Relaxed structures: Ga3Al2NP4

One point defect at a time was put into Ga3Al2NP4: N-on-Al antisite (next to 4 P); Ga interstitial. The perfect cell has 30 atoms. Its lattice was held, and the atoms relaxed.

Ga3Al2NP4 (Cm), relaxed in PBEsol (VASP):
{"group": "Cm", "cell": {"a": 6.472, "b": 3.737, "c": 15.347, "beta": 98.08}, "sites": [["Al", "2a", 0.3969, 0, 0.1896], ["Al", "2a", 0.4917, 0.5, 0.9765], ["Ga", "2a", 0.1061, 0.5, 0.8187], ["Ga", "2a", 0.2033, 0, 0.61], ["Ga", "2a", 0.3005, 0.5, 0.4004], ["N", "2a", 0.4507, 0.5, 0.8526], ["P", "2a", 0.0548, 0.5, 0.6645], ["P", "2a", 0.1523, 0, 0.4561], ["P", "2a", 0.2493, 0.5, 0.2466], ["P", "2a", 0.3445, 0, 0.035]]}

A neutral N-on-Al antisite (next to 4 P) in Ga3Al2NP4 (Cm), 30-atom cell, relaxed in PBEsol (VASP):
30
Lattice="-5.6052 3.2362 0 0 6.4724 0 -1.8684 -1.0787 -15.195" pbc="T T T"
Al -3.739 2.092 -14.808
Al -5.558 5.421 -14.804
Al -1.926 5.425 -14.808
N -3.731 2.204 -12.923
N -5.649 5.368 -12.919
N -1.825 5.376 -12.923
Ga -1.835 1.098 -12.423
Ga -3.735 4.277 -12.436
Ga -5.637 7.572 -12.436
P -1.873 1.076 -10.058
P -3.736 4.321 -10.087
P -5.6 7.549 -10.087
Ga -5.595 3.231 -9.267
Ga -1.867 3.247 -9.267
Ga -3.746 6.467 -9.257
P -5.59 3.229 -6.913
P -1.867 3.253 -6.913
P -3.749 6.465 -6.906
Ga -3.717 2.149 -6.08
Ga -5.623 5.383 -6.081
Ga -1.866 5.415 -6.08
P -3.421 1.978 -3.738
P -5.919 5.212 -3.739
P -1.866 5.757 -3.738
N -1.868 1.079 -3.592
Al -3.735 4.315 -2.774
Al -5.604 7.553 -2.774
P -1.877 1.074 -0.543
P -3.74 4.312 -0.471
P -5.609 7.55 -0.471

A neutral Ga interstitial in Ga3Al2NP4 (Cm), 30-atom cell, relaxed in PBEsol (VASP):
31
Lattice="-5.6052 3.2362 0 0 6.4724 0 -1.8684 -1.0787 -15.195" pbc="T T T"
Al -3.428 1.96 -15.099
Al -5.585 5.407 -14.827
Al -1.88 5.357 -14.828
N -3.028 1.72 -13.326
N -2.076 5.401 -12.934
N -5.72 5.568 -12.934
Ga -4.502 2.606 -12.704
Ga -1.615 0.928 -12.423
Ga -6.247 7.387 -12.355
Ga -3.916 4.96 -12.344
P -1.866 1.079 -10.093
P -5.645 7.563 -10.063
P -3.757 4.363 -10.047
Ga -1.886 3.235 -9.235
Ga -5.627 3.258 -9.22
Ga -3.75 6.507 -9.219
P -5.598 3.227 -6.898
P -1.853 3.21 -6.912
P -3.732 6.498 -6.89
Ga -3.72 2.181 -6.063
Ga -5.575 5.381 -6.064
Ga -1.875 5.369 -6.108
P -1.85 5.319 -3.784
P -3.66 2.185 -3.748
P -5.516 5.35 -3.721
Al -1.816 1.008 -2.999
Al -5.527 7.549 -2.99
Al -3.675 4.291 -2.749
P -1.838 7.383 -0.689
P -5.463 7.59 -0.679
P -3.615 4.235 -0.335
